In3BN4 (P63mc)

The starting structure is that of In3GaN4 (P6_3mc), with Ga replaced by B.

We optimised the atoms and lattice with plane-wave HSE06 in our DFT code, keeping the symmetry. For comparison we relaxed it with r2SCAN (our DFT code), the machine-learned potential PET-OMAD-S and r2SCAN+D4 (our DFT code).

Computing times, on virtual CPUs of a shared AMD EPYC server
Method | k-points | One run
HSE06 (our DFT code) | 5×5×5 | 83 s on 4 CPUs
r2SCAN (our DFT code) | 5×5×5 | 44 s on 1 CPU
HLE17 (VASP) | 5×5×5 | not given
r2SCAN+D4 (our DFT code) | 5×5×5 | 26 s on 1 CPU
DSH (VASP) | 3×3×3 | not given
PET-OMAD-S | n/a | under 1 s on 1 CPU
One run is the wall time to compute the 16-atom cell from scratch, at fixed geometry with those k-points, plus any analysis of its bands, orbitals and charges, which differs between methods. One run of DSH (VASP) leaves out the run for its permittivity.

Formation energy (eV/atom): HSE06 gives −0.006, r2SCAN gives −0.155, PET-OMAD-S gives −0.137, r2SCAN+D4 gives −0.210
Bulk modulus (GPa): PET-OMAD-S gives 165
Shear modulus (GPa): PET-OMAD-S gives 75

The tight-binding model GFN1-xTB disagrees on the shear modulus, giving 42 GPa.

At 0 K, PBEsol in our DFT code finds no imaginary vibration at the zone centre.

The crystal is hexagonal (P63mc). Its primitive cell in extended XYZ format, in Å:
16
Lattice="6.5516 0 0 -3.2758 5.6738 0 0 0 5.3341" pbc="T T T"
B 3.276 1.891 2.701
B 0 3.783 0.034
N -1.344 4.558 4.806
N 1.344 4.558 4.806
N 0 2.231 4.806
N 3.276 1.891 4.25
N 0 3.783 1.582
N 3.276 3.443 2.139
N 1.932 1.115 2.139
N 4.62 1.115 2.139
In -1.565 4.686 2.656
In 1.565 4.686 2.656
In 0 1.976 2.656
In 3.276 3.698 5.323
In 1.711 0.988 5.323
In 4.841 0.988 5.323

In has 4 N at 2.10 to 2.18 Å; B has 4 N at 1.55 to 1.65 Å.